Relaxed structures: Ca2Mg4AsBi3

A uniaxial stress strained Ca2Mg4AsBi3 along [001]. Positive strain is tensile. Indices refer to the conventional cell of the ordered crystal (Cm). The atoms and the rest of the lattice relaxed, so that the only stress is the imposed one.

Ca2Mg4AsBi3 (Cm), -2.4% uniaxial strain along [001], relaxed in PBE (VASP):
{"group": "Cm", "cell": {"a": 17.189, "b": 4.723, "c": 7.922, "beta": 117.37}, "sites": [["As", "2a", 0.1271, 0.5, 0.9581], ["Bi", "2a", 0.1185, 0, 0.4522], ["Bi", "2a", 0.3777, 0.5, 0.5409], ["Bi", "2a", 0.3824, 0, 0.0537], ["Ca", "2a", 0.0043, 0, 0.9922], ["Ca", "2a", 0.0048, 0.5, 0.5229], ["Mg", "2a", 0.1814, 0.5, 0.3347], ["Mg", "2a", 0.1836, 0, 0.8659], ["Mg", "2a", 0.3084, 0.5, 0.1323], ["Mg", "2a", 0.3118, 0, 0.647]]}

Ca2Mg4AsBi3 (Cm), -1.2% uniaxial strain along [001], relaxed in PBE (VASP):
{"group": "Cm", "cell": {"a": 17.197, "b": 4.704, "c": 8.019, "beta": 117.73}, "sites": [["As", "2a", 0.373, 0, 0.7042], ["Bi", "2a", 0.1175, 0.5, 0.2886], ["Bi", "2a", 0.1222, 0, 0.7858], ["Bi", "2a", 0.3818, 0.5, 0.2152], ["Ca", "2a", 0.4954, 0.5, 0.9825], ["Ca", "2a", 0.4954, 0, 0.5132], ["Mg", "2a", 0.188, 0.5, 0.025], ["Mg", "2a", 0.1911, 0, 0.5171], ["Mg", "2a", 0.3166, 0.5, 0.4974], ["Mg", "2a", 0.3189, 0, 0.971]]}

Ca2Mg4AsBi3 (Cm), +1.2% uniaxial strain along [001], relaxed in PBE (VASP):
{"group": "Cm", "cell": {"a": 17.194, "b": 4.67, "c": 8.214, "beta": 118.28}, "sites": [["As", "2a", 0.373, 0, 0.7049], ["Bi", "2a", 0.1175, 0.5, 0.2877], ["Bi", "2a", 0.1221, 0, 0.7864], ["Bi", "2a", 0.3822, 0.5, 0.2151], ["Ca", "2a", 0.4948, 0.5, 0.9805], ["Ca", "2a", 0.4958, 0, 0.5126], ["Mg", "2a", 0.1877, 0.5, 0.0277], ["Mg", "2a", 0.1902, 0, 0.5198], ["Mg", "2a", 0.3171, 0.5, 0.4956], ["Mg", "2a", 0.3195, 0, 0.9696]]}

Ca2Mg4AsBi3 (Cm), +2.4% uniaxial strain along [001], relaxed in PBE (VASP):
{"group": "Cm", "cell": {"a": 17.202, "b": 4.655, "c": 8.311, "beta": 118.6}, "sites": [["As", "2a", 0.127, 0.5, 0.2946], ["Bi", "2a", 0.1176, 0, 0.7848], ["Bi", "2a", 0.378, 0.5, 0.2135], ["Bi", "2a", 0.3825, 0, 0.7128], ["Ca", "2a", 0.004, 0.5, 0.4878], ["Ca", "2a", 0.0054, 0, 0.0205], ["Mg", "2a", 0.1803, 0.5, 0.0308], ["Mg", "2a", 0.1827, 0, 0.5049], ["Mg", "2a", 0.3102, 0.5, 0.4791], ["Mg", "2a", 0.3124, 0, 0.9712]]}

Ca2Mg4AsBi3 (Cm), +2.4% uniaxial strain along [001], other dimensions held, relaxed in PBE (VASP):
{"group": "Cm", "cell": {"a": 17.285, "b": 4.686, "c": 8.311, "beta": 118.56}, "sites": [["As", "2a", 0.1274, 0.5, 0.295], ["Bi", "2a", 0.1179, 0, 0.7852], ["Bi", "2a", 0.3778, 0.5, 0.2133], ["Bi", "2a", 0.3821, 0, 0.7124], ["Ca", "2a", 0.0041, 0.5, 0.4877], ["Ca", "2a", 0.0052, 0, 0.0199], ["Mg", "2a", 0.1803, 0.5, 0.0306], ["Mg", "2a", 0.1828, 0, 0.5047], ["Mg", "2a", 0.3101, 0.5, 0.4796], ["Mg", "2a", 0.3123, 0, 0.9718]]}
